Relaxed structures: In2SeS

Biaxial strain was applied to a sheet of In2SeS in its plane. Positive strain is tensile. Only the atoms relaxed in the strained cells.

A sheet of In2SeS, relaxed in BLYP (VASP):
4
Lattice="4.1239 0 0 -2.062 3.5714 0 0 0 18.2589" pbc="T T F"
Se 2.062 1.19 6.491
In 0 0 7.788
In 0 0 10.666
S 2.062 1.19 11.768

A sheet of In2SeS, relaxed in MS2 (GPAW):
4
Lattice="3.9205 0 0 -1.9603 3.3953 0 0 0 18.2589" pbc="T T F"
Se 1.96 1.132 6.512
In 0 0 7.836
In 0 0 10.608
S 1.96 1.132 11.757

A sheet of In2SeS, -1.2% biaxial strain in its plane, relaxed in r2SCAN (VASP):
4
Lattice="3.9101 0 0 -1.955 3.3862 0 0 0 18.2589" pbc="T T F"
Se 1.955 1.129 6.492
In 0 0 7.825
In 0 0 10.621
S 1.955 1.129 11.774

A sheet of In2SeS, -1.2% biaxial strain in its plane, relaxed in BLYP (VASP):
4
Lattice="4.0744 0 0 -2.0372 3.5285 0 0 0 18.2589" pbc="T T F"
Se 2.037 1.176 6.467
In 0 0 7.789
In 0 0 10.663
S 2.037 1.176 11.793

A sheet of In2SeS, -1.2% biaxial strain in its plane, relaxed in MS2 (GPAW):
4
Lattice="3.8735 0 0 -1.9367 3.3545 0 0 0 18.2589" pbc="T T F"
Se 1.937 1.118 6.487
In 0 0 7.837
In 0 0 10.606
S 1.937 1.118 11.782

A sheet of In2SeS, +1.2% biaxial strain in its plane, relaxed in r2SCAN (VASP):
4
Lattice="4.0051 0 0 -2.0025 3.4685 0 0 0 18.2589" pbc="T T F"
Se 2.003 1.156 6.542
In 0 0 7.823
In 0 0 10.625
S 2.003 1.156 11.723

A sheet of In2SeS, +1.2% biaxial strain in its plane, relaxed in BLYP (VASP):
4
Lattice="4.1734 0 0 -2.0867 3.6142 0 0 0 18.2589" pbc="T T F"
Se 2.087 1.205 6.515
In 0 0 7.786
In 0 0 10.669
S 2.087 1.205 11.742

A sheet of In2SeS, +1.2% biaxial strain in its plane, relaxed in MS2 (GPAW):
4
Lattice="3.9676 0 0 -1.9838 3.436 0 0 0 18.2589" pbc="T T F"
Se 1.984 1.145 6.538
In 0 0 7.835
In 0 0 10.609
S 1.984 1.145 11.73

A sheet of In2SeS, +2.4% biaxial strain in its plane, relaxed in r2SCAN (VASP):
4
Lattice="4.0525 0 0 -2.0263 3.5096 0 0 0 18.2589" pbc="T T F"
Se 2.026 1.17 6.567
In 0 0 7.823
In 0 0 10.626
S 2.026 1.17 11.696

A sheet of In2SeS, +2.4% biaxial strain in its plane, relaxed in BLYP (VASP):
4
Lattice="4.2229 0 0 -2.1114 3.6571 0 0 0 18.2589" pbc="T T F"
Se 2.111 1.219 6.539
In 0 0 7.785
In 0 0 10.672
S 2.111 1.219 11.717

A sheet of In2SeS, +2.4% biaxial strain in its plane, relaxed in MS2 (GPAW):
4
Lattice="4.0146 0 0 -2.0073 3.4768 0 0 0 18.2589" pbc="T T F"
Se 2.007 1.159 6.563
In 0 0 7.834
In 0 0 10.611
S 2.007 1.159 11.704
